Relaxed structures: AlSb

Hydrostatic pressure was applied to AlSb. The atoms and the lattice relaxed at each pressure.

AlSb (F-43m), at 1.5 GPa, relaxed in r2SCAN (GPAW):
{"group": "F-43m", "cell": {"a": 6.119}, "sites": [["Al", "4a", 0, 0, 0], ["Sb", "4d", 0.25, 0.25, 0.75]]}

AlSb (F-43m), at 4.5 GPa, relaxed in r2SCAN (GPAW):
{"group": "F-43m", "cell": {"a": 6.031}, "sites": [["Al", "4a", 0, 0, 0], ["Sb", "4d", 0.25, 0.25, 0.75]]}
